Trigonal Ge2NbAsTe5 from first principles

Ge2NbAsTe5 was built from Ge2SbAsTe5 (P3m1; itself made from Ge2As2Te5 by substitution) by replacing Sb by Nb.

We optimised the atoms and lattice with plane-wave rev-vdW-DF2 in VASP, keeping the symmetry.

Computing times, on virtual CPUs of a shared server
Method | k-points | One run
rev-vdW-DF2 (VASP) | 9×9×2 | 2.8 min on 8 CPUs
r2SCAN+rVV10 (VASP) | 9×9×2 | 11 min on 2 CPUs
One run is the wall time to compute the 9-atom cell from scratch, at fixed geometry with those k-points, plus any analysis of its bands, orbitals and charges, which differs between methods.

A machine-learned potential finds that this structure, once disturbed, distorts and gains at least 21 meV per atom. The density of states is a broadened average over interpolated bands, and can be 20% or more from the value at the Fermi level itself.

The crystal is trigonal (P3m1). Its primitive cell in extended XYZ format, in Å:
9
Lattice="4.0024 0 0 -2.0012 3.4662 0 0 0 17.4098" pbc="T T T"
Ge 0 2.311 10.73
Ge 2.001 1.155 6.97
As 0 0 14.483
Nb 0 0 3.058
Te 2.001 1.155 12.336
Te 0 2.311 16.043
Te 2.001 1.155 1.39
Te 0 0 8.56
Te 0 2.311 4.774

Formation energy (eV/atom): rev-vdW-DF2 gives −0.077
Volume per atom (Å³): rev-vdW-DF2 gives 26.84
Density of states at E_F (states/eV per atom): rev-vdW-DF2 gives 0.52

It has no band gap in rev-vdW-DF2. Local-orbital optB88-vdW in the program CP2K disagrees on the volume per atom, giving 28.90 Å³.